CaAl2HfO6 (Pmma)

CaAl2HfO6 was derived from BaAl2HfO6 (Imm2; itself made from LaAlO3 by substitution) by replacing Ba by Ca, then rearranging the Ca and Hf atoms into a pattern of space group Pmma.

The geometry is from PBEsol (VASP, 520 eV cutoff) under symmetry constraints. Single-point runs followed with the hybrid HSE06@PBE (GPAW). Values from the machine-learned potential SevenNet-0 follow a separate relaxation.

Computing times, on virtual CPUs of a shared server
Method | k-points | One run
PBEsol (VASP) | 4×4×3 | not given
revTPSS (VASP) | 4×4×3 | not given
HSE06@PBE (GPAW) | 2×2×2 | 3.6 min on 4 CPUs
SevenNet-0 | n/a | under 1 s on 1 CPU
One run is the wall time to compute the 20-atom cell from scratch, at fixed geometry with those k-points, plus any analysis of its bands, orbitals and charges, which differs between methods.

A machine-learned potential finds that this structure, once disturbed, distorts and gains at least 67 meV per atom.

Property | Method and value
Band gap (eV) | PBEsol gives 4.12, HSE06@PBE gives 6.08
Formation energy (eV/atom) | PBEsol gives −3.231, SevenNet-0 gives −3.139
Volume per atom (Å³) | PBEsol gives 9.79, SevenNet-0 gives 10.07
Harmonic-mean electron mass (m_e) | PBEsol gives 1.103
Harmonic-mean hole mass (m_e) | PBEsol gives 1.10

In PBEsol the gap is direct in this ordered cell; the valence edge is mainly O p; the conduction edge is mainly Hf d.

At 0 K, SevenNet-0 finds it unstable, with imaginary vibration at the zone centre (down to 169i cm⁻¹). In PBEsol another ordering, of space group Imm2, lies 11 meV/atom lower.

Orthorhombic, Pmma (No. 51), with a = 7.338 Å, b = 5.181 Å, c = 5.152 Å
O 8l (0.562, 0.264, 0.239), 2f (1/4, 1/2, 0.368), 2e (1/4, 0, 0.090)
Al 2d (0, 1/2, 1/2), 2a (0, 0, 0)
Ca 2e (1/4, 0, 0.515)
Hf 2f (3/4, 1/2, 0.032)

Ca has 5 O at 2.19 to 2.32 Å; Hf has 5 O at 2.06 to 2.13 Å; Al has 6 O at 1.87 to 1.96 Å.